Relaxed structures: Ga3AsN2

In Ga3AsN2, every As atom was replaced by P or Sb. Each began in the structure of Ga3AsN2, and the atoms and the lattice relaxed within its symmetry.

Ga3AsN2 (Cmc21), relaxed in HSE06:
{"group": "Cmc2_1", "cell": {"a": 10.375, "b": 5.942, "c": 5.596}, "sites": [["As", "4a", 0, 0.3274, 0.3754], ["Ga", "4a", 0, 0.2698, 0.9501], ["Ga", "8b", 0.1924, 0.1481, 0.524], ["N", "8b", 0.176, 0.1534, 0.8785]]}

Ga3SbN2 (Cmc21), relaxed in HSE06:
{"group": "Cmc2_1", "cell": {"a": 10.722, "b": 6.086, "c": 5.726}, "sites": [["Ga", "4a", 0, 0.2414, 0.5669], ["Ga", "8b", 0.2016, 0.1436, 0.9686], ["N", "8b", 0.1796, 0.1476, 0.6204], ["Sb", "4a", 0, 0.329, 0.1247]]}

Ga3PN2 (Cmc21), held on the lattice of Ga3AsN2, relaxed in HSE06:
{"group": "Cmc2_1", "cell": {"a": 10.375, "b": 5.942, "c": 5.596}, "sites": [["Ga", "4a", 0, 0.2826, 0.9593], ["Ga", "8b", 0.1879, 0.1505, 0.5197], ["N", "8b", 0.1742, 0.1565, 0.8781], ["P", "4a", 0, 0.3267, 0.3755]]}

Ga3PN2 (Cmc21), held on the lattice of Ga3AsN2, relaxed in PBEsol:
{"group": "Cmc2_1", "cell": {"a": 10.358, "b": 5.934, "c": 5.59}, "sites": [["Ga", "4a", 0, 0.2825, 0.5406], ["Ga", "8b", 0.1877, 0.1509, 0.9803], ["N", "8b", 0.1742, 0.1562, 0.622], ["P", "4a", 0, 0.3272, 0.1245]]}

Ga3PN2 (Cmc21), held on the lattice of Ga3AsN2, relaxed in r2SCAN:
{"group": "Cmc2_1", "cell": {"a": 10.371, "b": 5.937, "c": 5.601}, "sites": [["Ga", "4a", 0, 0.284, 0.5395], ["Ga", "8b", 0.1875, 0.1507, 0.9806], ["N", "8b", 0.1741, 0.1569, 0.6221], ["P", "4a", 0, 0.3261, 0.1247]]}
